Ti2Ru5Al3 (P2/m)

The starting structure is that of RuAl (Pm-3m), with 2/5 of the Al replaced by Ti in one ordered arrangement.

How was it computed?
r2SCAN: meta-GGA DFT (our DFT code), gave the structure
HSE06: hybrid DFT (our DFT code), at the r2SCAN geometry
PBEsol: plane-wave DFT (our DFT code), relaxed for itself

Computing times, on virtual CPUs of a shared AMD EPYC server
Method | k-points | One run
r2SCAN (our DFT code) | 5×11×5 | 65 s on 1 CPU
r2SCAN (VASP) | 5×11×5 | not given
PBEsol (our DFT code) | 5×11×5 | 49 s on 1 CPU
r2SCAN (our DFT code, second run) | 5×11×5 | 57 s on 1 CPU
HSE06 (our DFT code) | 5×10×5 | 75 s on 6 CPUs
HISS (our DFT code) | 5×10×5 | 75 s on 6 CPUs
PBEsol+DMFT (w2dynamics) | 12×6×6 | not given
One run is the wall time to compute the 10-atom cell from scratch, at fixed geometry with those k-points, plus any analysis of its bands, orbitals and charges, which differs between methods. DMFT's k-points and times are for primitive cells, which can have fewer atoms, and one run covers its bands and all the iterations of its loop.

HSE06 tends to make a metal's bands too wide and its moments too large, so a GGA is often nearer to measurement. The density of states is a broadened average over interpolated bands, and can be 20% or more from the value at the Fermi level itself.

Where are the atoms?
The crystal is monoclinic (P2/m). Its primitive cell in JSON:
{"lattice_angstrom": [[6.7084, 0.0, -0.0034], [0.0, 3.0448, 0.0], [-0.0034, 0.0, 6.7196]], "species": ["Al", "Al", "Al", "Ti", "Ti", "Ru", "Ru", "Ru", "Ru", "Ru"], "fractional": [[0.702, 0.0, 0.5981], [0.5, 0.0, 0.0], [0.298, 0.0, 0.4019], [0.1052, 0.0, 0.7976], [0.8948, 0.0, 0.2024], [0.4058, 0.5, 0.6982], [0.2007, 0.5, 0.1006], [0.0, 0.5, 0.5], [0.7993, 0.5, 0.8994], [0.5942, 0.5, 0.3018]]}

What is known of its stability?
At 0 K, PBEsol finds no imaginary vibration at the zone centre.

What does the calculation predict?
Method | Formation energy (eV/atom) | Volume per atom (Å³) | Bulk modulus (GPa) | Density of states at E_F (states/eV per atom)
r2SCAN | −0.813 | 13.72 | n/a | 0.58
HSE06 | n/a | n/a | n/a | 0.32
PBEsol | −0.720 | 13.56 | 226 | 0.63

It has no band gap in r2SCAN, and the states at the Fermi level are mainly Ru d. It has none in HSE06 or HISS either. Dynamical mean-field theory (PBEsol+DMFT in w2dynamics; U = 4.7 eV and J = 0.62 eV on Ru d; U = 3.7 eV and J = 0.57 eV on Ti d) describes the paramagnet at 600 K. Such results depend on U and J. The paramagnet is a Fermi liquid. It has a mass enhancement of 1.1 and no large unscreened d moment.